Computed properties of HgCd7S6Te2 (P3m1)

HgCd7S6Te2 was modelled from HgZn7S6Te2 (P3m1; itself made from ZnS by substitution) by replacing Zn by Cd.

PBEsol: plane-wave DFT (VASP), gave the structure
SevenNet-0: machine-learned potential, relaxed for itself

Computing times, on virtual CPUs of a shared server
Method | k-points | One run
PBEsol (VASP) | 7×7×1 | 3 min on 2 CPUs
SevenNet-0 | n/a | under 1 s on 1 CPU
One run is the wall time to compute the 16-atom cell from scratch, at fixed geometry with those k-points, plus any analysis of its bands, orbitals and charges, which differs between methods.

The formation energy's elemental references include the S8 molecule.

Trigonal, P3m1 (No. 156), with a = 4.241 Å, c = 27.844 Å
S 1a (0, 0, 0.3447), 1a (0, 0, 0.0821), 1c (2/3, 1/3, 0.9620), 1b (1/3, 2/3, 0.7256), 1a (0, 0, 0.8437), 1a (0, 0, 0.6073)
Cd 1c (2/3, 1/3, 0.3723), 1b (1/3, 2/3, 0.1089), 1a (0, 0, 0.2546), 1c (2/3, 1/3, 0.8708), 1b (1/3, 2/3, 0.6347), 1a (0, 0, 0.7527), 1a (0, 0, 0.5173)
Te 1c (2/3, 1/3, 0.4731), 1b (1/3, 2/3, 0.2103)
Hg 1a (0, 0, 0.9898)

Hg has 4 S at 2.57 Å.

At 0 K, SevenNet-0 finds no imaginary vibration in a supercell of 64 atoms.

Property | PBEsol | SevenNet-0
Formation energy (eV/atom) | −0.469 | −0.511
Volume per atom (Å³) | 27.11 | 28.65
Bulk modulus (GPa) | n/a | 44

It has no band gap in PBEsol.